CdScPdNi (F-43m)

This crystal was built from MgScPdNi (F-43m) by replacing Mg by Cd.

How was it computed?
VASP relaxed the cell in PBEsol, with PBE PAW potentials (Sc_sv, Ni, Pd, Cd), a 520 eV cutoff, Gaussian smearing of 0.1 eV. A copy was also relaxed with the hybrid HSE06 (VASP), the machine-learned potential PET-OMat-S and r2SCAN (VASP).

Computing times, on virtual CPUs of a shared Intel Xeon server
Method | k-points | One run
PBEsol (VASP) | 10×10×10 | 44 s on 1 CPU
r2SCAN (VASP) | 10×10×10 | 5.1 min on 1 CPU
r2SCAN-L (VASP) | 10×10×10 | 2.3 min on 1 CPU
HSE06 (VASP) | 8×8×8 | 7.3 min on 16 CPUs
PET-OMat-S | n/a | under 1 s on 1 CPU
One run is the wall time to compute the 4-atom cell from scratch, at fixed geometry with those k-points, plus any analysis of its bands, orbitals and charges, which differs between methods. HSE06 (VASP) takes its exact exchange from every second k-point along each axis.

The properties listed below are for a state with no moment on Ni. The Fermi velocity is from interpolated bands, which at times puts it 10 to 20% too low. HSE06 tends to make a metal's bands too wide and its moments too large, so a GGA is often nearer to measurement. The density of states is a broadened average over interpolated bands, and can be 20% or more from the value at the Fermi level itself.

What does the calculation predict?
Property | PBEsol | HSE06 | PET-OMat-S | r2SCAN
Formation energy (eV/atom) | −0.493 | −0.570 | −0.489 | −0.490
Volume per atom (Å³) | 15.88 | 16.42 | 16.61 | 16.28
Bulk modulus (GPa) | 130 | n/a | 115 | 125
Density of states at E_F (states/eV per atom) | 0.65 | 0.47 | n/a | 0.62
Shear modulus (GPa) | 25 | n/a | 21 | 26
Highest phonon at Γ (cm⁻¹) | 220 | n/a | 210 | 219
Mean Fermi velocity (10⁵ m/s) | 5.3 | 7.4 | n/a | 5.5

It has no band gap in PBEsol. It has none in HSE06 either.

What is known of its stability?
At 0 K, PBEsol finds no imaginary vibration at the zone centre.

Where are the atoms?
{"space_group": "F-43m (No. 216)", "abc_angstrom": [6.333, 6.333, 6.333], "angles": [90, 90, 90], "sites": [["Cd", "4b", 0, 0, 0.5], ["Sc", "4a", 0, 0, 0], ["Ni", "4c", 0.25, 0.25, 0.25], ["Pd", "4d", 0.25, 0.25, 0.75]]}